Relaxed structures: Ni6AgAu

In Ni6AgAu, the spins of the Ni atoms were started parallel, alternating in sign from one plane of Ni to the next, or absent. The atoms, the lattice and the sizes of the moments relaxed in each state.

Ni6AgAu (P4/mmm), spins ferromagnetic, relaxed in PBEsol (our DFT code):
{"group": "P4/mmm", "cell": {"a": 3.64, "c": 7.244}, "sites": [["Ag", "1c", 0.5, 0.5, 0], ["Au", "1b", 0, 0, 0.5], ["Ni", "1a", 0, 0, 0], ["Ni", "1d", 0.5, 0.5, 0.5], ["Ni", "4i", 0, 0.5, 0.2493]]}

Ni6AgAu (P4/mmm), spins ferromagnetic, relaxed in r2SCAN (VASP):
{"group": "P4/mmm", "cell": {"a": 3.669, "c": 7.282}, "sites": [["Ag", "1c", 0.5, 0.5, 0], ["Au", "1b", 0, 0, 0.5], ["Ni", "1a", 0, 0, 0], ["Ni", "1d", 0.5, 0.5, 0.5], ["Ni", "4i", 0, 0.5, 0.2495]]}

Ni6AgAu (P4/mmm), no spin, relaxed in PBEsol (our DFT code):
{"group": "P4/mmm", "cell": {"a": 3.631, "c": 7.256}, "sites": [["Ag", "1c", 0.5, 0.5, 0], ["Au", "1b", 0, 0, 0.5], ["Ni", "1a", 0, 0, 0], ["Ni", "1d", 0.5, 0.5, 0.5], ["Ni", "4i", 0, 0.5, 0.2493]]}

Ni6AgAu (P4/mmm), no spin, relaxed in r2SCAN (VASP):
{"group": "P4/mmm", "cell": {"a": 3.647, "c": 7.299}, "sites": [["Ag", "1c", 0.5, 0.5, 0], ["Au", "1b", 0, 0, 0.5], ["Ni", "1a", 0, 0, 0], ["Ni", "1d", 0.5, 0.5, 0.5], ["Ni", "4i", 0, 0.5, 0.2492]]}

Ni6AgAu (P4/mmm), no spin, relaxed in HSE06 (our DFT code):
{"group": "P4/mmm", "cell": {"a": 3.592, "c": 7.594}, "sites": [["Ag", "1c", 0.5, 0.5, 0], ["Au", "1b", 0, 0, 0.5], ["Ni", "1a", 0, 0, 0], ["Ni", "1d", 0.5, 0.5, 0.5], ["Ni", "4i", 0, 0.5, 0.2488]]}
